Relaxed structures: K2AgVSe4

In K2AgVSe4, one Se atom in 16 was replaced by Cl, As or Te. All runs used one cell of 32 atoms, in which the atoms and the lattice relaxed.

Cl substituting for Se in K2AgVSe4 (Fddd), 1 in 16, spin-polarized, relaxed in PBEsol (doubtful: it relaxed to a cell whose proportions differ from the given one's by over 8%):
32
Lattice="-2.9396 -6.5847 0.0243 -8.8897 6.6159 -0.022 2.9595 0.033 -11.4181" pbc="T T T"
Ag -5.957 0.02 -11.351
V -5.942 6.63 -11.406
Se -1.228 -5.104 -10.074
Cl -1.744 -1.245 -10.069
Se -4.232 1.477 -10.057
Se -4.726 5.299 -9.983
K -4.341 -3.282 -9.851
K -7.248 3.203 -9.859
K -3.003 0.053 -7.254
K -8.979 0.105 -7.223
Se 0.257 -1.997 -7.126
Se -5.674 -1.944 -7.086
Se -3.18 -4.7 -7.017
Se -6.14 1.868 -6.997
V -4.415 -3.269 -5.693
Ag -1.465 -3.288 -5.7
V -7.394 3.31 -5.715
Ag -4.44 3.31 -5.695
Se -3.156 -1.835 -4.396
Se -6.158 4.743 -4.403
Se -8.654 1.997 -4.307
Se -2.709 2.001 -4.296
K -0.08 -0.059 -4.158
K -6.004 -0.054 -4.146
K -4.279 -3.15 -1.543
K -7.344 3.391 -1.545
Se -10.581 1.315 -1.377
Se -4.76 1.409 -1.424
Se -1.257 -1.454 -1.295
Se -7.196 -1.444 -1.278
Ag -2.8 0.314 -0.351
V -5.979 0.023 0.002

As substituting for Se in K2AgVSe4 (Fddd), 1 in 16, spin-polarized, relaxed in PBEsol (doubtful: it relaxed to a cell whose proportions differ from the given one's by over 8%):
32
Lattice="-2.9547 -6.5631 0.0129 -8.7781 6.5252 0.0817 3.0256 -0.009 -11.53" pbc="T T T"
Ag 0.082 -0.13 -11.463
Ag -5.734 -0.048 -11.416
Se -1.192 -5.162 -10.2
As -1.558 -1.46 -10.129
Se -4.021 1.328 -10.06
Se -4.512 5.183 -10.079
K -4.341 -3.307 -9.898
K -7.228 3.27 -9.879
K -8.792 -0.008 -7.25
K -2.927 -0.036 -7.235
Se -3.144 -4.68 -7.112
Se -5.632 -1.93 -7.082
Se 0.217 -1.884 -7.129
Se -6.078 1.883 -7.07
Ag -1.456 -3.282 -5.759
V -4.39 -3.318 -5.735
V -7.303 3.264 -5.692
Ag -4.37 3.261 -5.729
Se -3.152 -1.954 -4.355
Se -2.677 1.85 -4.4
Se -8.527 1.89 -4.31
Se -6.041 4.635 -4.337
K 0.066 0.017 -4.201
K -5.84 -0.027 -4.118
K -4.432 -3.381 -1.619
K -7.273 3.254 -1.484
Se -1.198 -1.328 -1.393
Se -10.432 1.369 -1.265
Se -4.579 1.378 -1.34
Se -7.059 -1.445 -1.248
V -5.818 0.005 0.042
V -11.705 0.003 0.075

Te substituting for Se in K2AgVSe4 (Fddd), 1 in 16, relaxed in PBEsol (doubtful: it relaxed to a cell whose proportions differ from the given one's by over 8%):
32
Lattice="-2.9464 -6.614 -0.0053 -8.8409 6.6148 0.0046 2.9462 -0.009 -11.4995" pbc="T T T"
Se -1.225 -5.249 -10.164
Se -4.243 1.373 -10.168
Se -4.651 5.219 -10.16
Te -1.641 -1.47 -9.971
K -4.536 -3.334 -9.948
K -7.301 3.249 -9.949
K -8.815 -0.018 -7.319
K -3.064 0.112 -7.218
Se -3.182 -4.669 -7.132
Se -5.677 -1.928 -7.11
Se 0.271 -1.937 -7.088
Se -6.098 1.913 -7.09
V -4.41 -3.294 -5.756
Ag -1.464 -3.311 -5.766
V -7.351 3.284 -5.724
Ag -4.411 3.308 -5.718
Se -3.157 -1.911 -4.409
Se -8.621 1.902 -4.391
Se -2.691 1.948 -4.364
Se -6.121 4.659 -4.349
K -5.899 -0.01 -4.179
K 0.02 0.007 -4.214
K -4.391 -3.311 -1.586
K -7.408 3.294 -1.574
Se -7.124 -1.386 -1.376
Se -1.247 -1.36 -1.396
Se -10.538 1.384 -1.391
Se -4.658 1.396 -1.369
Ag -8.854 -0.023 -0.048
V -5.923 0.029 -0.024
Ag -2.947 0.02 -0.025
V 0.005 0 -0.028
